Relaxed structures: GaAl2N3

The amount of C in GaAl2N3 was varied, by putting it in place of one N atom (next to 1 Al and 3 Ga) in cells of 36 and 12 atoms. In each cell the atoms and the lattice relaxed.

GaAl2N3 (P63mc), relaxed in PBE (VASP):
{"group": "P6_3mc", "cell": {"a": 3.157, "c": 15.304}, "sites": [["Al", "2b", "1/3", "2/3", 0.0016], ["Al", "2b", "1/3", "2/3", 0.6649], ["Ga", "2b", "1/3", "2/3", 0.3338], ["N", "2b", "1/3", "2/3", 0.1264], ["N", "2b", "1/3", "2/3", 0.4636], ["N", "2b", "1/3", "2/3", 0.7897]]}

C substituting for N (next to 1 Al and 3 Ga) in GaAl2N3 (P63mc), 5.56% C, spin-polarized, relaxed in PBE (VASP):
{"group": "P31m", "cell": {"a": 5.468, "c": 15.417}, "sites": [["Al", "1a", 0, 0, 0.4977], ["Al", "1a", 0, 0, 0.8392], ["Al", "2b", "1/3", "2/3", 0.4959], ["Al", "2b", "1/3", "2/3", 0.8365], ["Al", "3c", 0, 0.3327, 0.3342], ["Al", "3c", 0, 0.3347, 0.9999], ["C", "1a", 0, 0, 0.7116], ["Ga", "1a", 0, 0, 0.166], ["Ga", "2b", "1/3", "2/3", 0.1667], ["Ga", "3c", 0, 0.3321, 0.6632], ["N", "1a", 0, 0, 0.037], ["N", "1a", 0, 0, 0.3735], ["N", "2b", "1/3", "2/3", 0.0382], ["N", "2b", "1/3", "2/3", 0.3723], ["N", "2b", "1/3", "2/3", 0.7104], ["N", "3c", 0, 0.3327, 0.2106], ["N", "3c", 0, 0.3361, 0.5343], ["N", "3c", 0, 0.3366, 0.8761]]}

C substituting for N (next to 1 Al and 3 Ga) in GaAl2N3 (P63mc), 16.7% C, relaxed in PBE (VASP):
12
Lattice="3.1508 0 0 -1.5754 2.7286 0 0 0 15.666" pbc="T T T"
N 0 1.819 1.86
Al 1.575 0.91 2.471
C 1.575 0.91 4.495
Ga 0 1.819 5.381
N 0 1.819 7.361
Al 1.575 0.91 7.954
N 1.575 0.91 9.857
Al 0 1.819 10.46
N 0 1.819 12.361
Ga 1.575 0.91 13.051
N 1.575 0.91 15.028
Al 0 1.819 15.623
